Relaxed structures: ZnGeN2

Biaxial strain was applied to ZnGeN2 in the (0001) plane. Positive strain is tensile. Indices refer to the conventional cell of the ordered crystal (R3m). The atoms and the rest of the lattice relaxed, so that the only stress is the imposed one.

ZnGeN2 (R3m), -1.6% biaxial strain in the (0001) plane, relaxed in PBEsol (VASP):
{"group": "R3m", "cell": {"a": 3.132, "c": 15.894}, "sites": [["Ge", "3a", 0, 0, 0.993], ["N", "3a", 0, 0, 0.3725], ["N", "3a", 0, 0, 0.8815], ["Zn", "3a", 0, 0, 0.503]]}

ZnGeN2 (R3m), -0.8% biaxial strain in the (0001) plane, relaxed in PBEsol (VASP):
{"group": "R3m", "cell": {"a": 3.158, "c": 15.824}, "sites": [["Ge", "3a", 0, 0, 0.9932], ["N", "3a", 0, 0, 0.3723], ["N", "3a", 0, 0, 0.8809], ["Zn", "3a", 0, 0, 0.5036]]}

ZnGeN2 (R3m), +0.8% biaxial strain in the (0001) plane, relaxed in PBEsol (VASP):
{"group": "R3m", "cell": {"a": 3.209, "c": 15.691}, "sites": [["Ge", "3a", 0, 0, 0.9936], ["N", "3a", 0, 0, 0.3719], ["N", "3a", 0, 0, 0.88], ["Zn", "3a", 0, 0, 0.5046]]}

ZnGeN2 (R3m), +1.6% biaxial strain in the (0001) plane, relaxed in PBEsol (VASP):
{"group": "R3m", "cell": {"a": 3.234, "c": 15.628}, "sites": [["Ge", "3a", 0, 0, 0.9938], ["N", "3a", 0, 0, 0.3717], ["N", "3a", 0, 0, 0.8795], ["Zn", "3a", 0, 0, 0.505]]}

ZnGeN2 (R3m), +1.6% biaxial strain in the (0001) plane, other dimensions held, relaxed in PBEsol (VASP):
{"group": "R3m", "cell": {"a": 3.234, "c": 15.757}, "sites": [["Ge", "3a", 0, 0, 0.9935], ["N", "3a", 0, 0, 0.3717], ["N", "3a", 0, 0, 0.8799], ["Zn", "3a", 0, 0, 0.5049]]}
